Cubic NbAgNi4 from first principles

This crystal was modelled from NbRuCu4 (F-43m) by replacing Ru by Ag, then replacing Cu by Ni.

Method
Structure relaxed by PBEsol in a DFT program. Relaxed separately: the hybrid HSE06, the machine-learned potential PET-OMat-S and r2SCAN.

Computing times, on virtual CPUs of a shared AMD EPYC server
Method | k-points | One run
PBEsol | 9×9×9 | 26 s on 1 CPU
r2SCAN | 9×9×9 | 23 s on 1 CPU
HSEsol | 7×7×7 | 64 s on 4 CPUs
HSE06 | 7×7×7 | 70 s on 4 CPUs
PET-OMat-S | n/a | under 1 s on 1 CPU
PBEsol+DMFT (w2dynamics) | 16×16×16 | not given
One run is the wall time to compute the 6-atom cell from scratch, at fixed geometry with those k-points, plus any analysis of its bands, orbitals and charges, which differs between methods. DMFT's k-points and times are for primitive cells, which can have fewer atoms, and one run covers its bands and all the iterations of its loop.

The properties listed below are for a state with no moment on Ni. HSE06 tends to make a metal's bands too wide and its moments too large, so a GGA is often nearer to measurement. The density of states is a broadened average over interpolated bands, and can be 20% or more from the value at the Fermi level itself.

Properties
Property | Method and value
Formation energy (eV/atom) | PBEsol gives −0.176, HSE06 gives −0.010, PET-OMat-S gives −0.138, r2SCAN gives −0.119
Volume per atom (Å³) | PBEsol gives 12.27, HSE06 gives 12.38, PET-OMat-S gives 12.76, r2SCAN gives 12.43
Bulk modulus (GPa) | PBEsol gives 221, HSE06 gives 209, PET-OMat-S gives 188, r2SCAN gives 215
Density of states at E_F (states/eV per atom) | PBEsol gives 0.68, HSE06 gives 0.44, r2SCAN gives 0.64
Shear modulus (GPa) | PBEsol gives 103, HSE06 gives 83, PET-OMat-S gives 90, r2SCAN gives 99
Debye temperature from elasticity (K) | PBEsol gives 468, HSE06 gives 421, PET-OMat-S gives 438, r2SCAN gives 460

It has no band gap in PBEsol, and the states at the Fermi level are mainly Ni d. It has none in HSEsol or HSE06 either. Dynamical mean-field theory (PBEsol+DMFT in w2dynamics; U = 3 eV and J = 0.48 eV on Nb d; U = 8.5 eV and J = 0.93 eV on Ni d) describes the paramagnet at 600 K. Such results depend on U and J. The paramagnet is a Fermi liquid. It has a mass enhancement of 1.5 and no large unscreened d moment.

Stability
At 0 K, PBEsol finds no imaginary vibration at the zone centre.

Structure
The crystal is cubic (F-43m). Its primitive cell in POSCAR format:
NbAgNi4
1.0
0 3.3265 3.3265
3.3265 0 3.3265
3.3265 3.3265 0
Ni Nb Ag
4 1 1
Direct
0.3751 0.8748 0.3751
0.3751 0.3751 0.8748
0.3751 0.3751 0.3751
0.8748 0.3751 0.3751
0 0 0
0.75 0.75 0.75